Computed properties of La3Pt (P63/mmc)

La3Pt was built from La3Au (P63/mmc; itself made from La3Ag by substitution) by replacing Au by Pt.

PBEsol: plane-wave DFT (VASP), gave the structure
PET-OMat-S: machine-learned potential, relaxed for itself
r2SCAN: meta-GGA DFT (VASP), at the PBEsol geometry

Computing times, on virtual CPUs of a shared server
Method | k-points | One run
PBEsol (VASP) | 6×6×7 | 3 min on 2 CPUs
r2SCAN (VASP) | 6×6×7 | 4.1 min on 4 CPUs
PET-OMat-S | n/a | under 1 s on 1 CPU
One run is the wall time to compute the 8-atom cell from scratch, at fixed geometry with those k-points, plus any analysis of its bands, orbitals and charges, which differs between methods.

A machine-learned potential finds that this structure, once disturbed, distorts and gains at least 194 meV per atom. The density of states is a broadened average over interpolated bands, and can be 20% or more from the value at the Fermi level itself.

The crystal is hexagonal (P63/mmc). Its primitive cell in extended XYZ format, in Å:
8
Lattice="7.3935 0 0 -3.6968 6.403 0 0 0 4.6492" pbc="T T T"
La 2.017 1.165 3.487
La 5.376 1.165 3.487
La 3.697 4.073 3.487
La 1.679 5.238 1.162
La -1.679 5.238 1.162
La 0 2.33 1.162
Pt 3.697 2.134 1.162
Pt 0 4.269 3.487

Formation energy (eV/atom): PBEsol gives −0.378, PET-OMat-S gives −0.391
Volume per atom (Å³): PBEsol gives 27.51, PET-OMat-S gives 29.27
Density of states at E_F (states/eV per atom): PBEsol gives 1.35, r2SCAN gives 1.24

It has no band gap in PBEsol, and the states at the Fermi level are mainly La d. LDA in the program GPAW has no result, as it didn't converge within the allowed steps.

At 0 K, PET-OMat-S finds it unstable, with imaginary vibration at the zone centre (down to 67i cm⁻¹).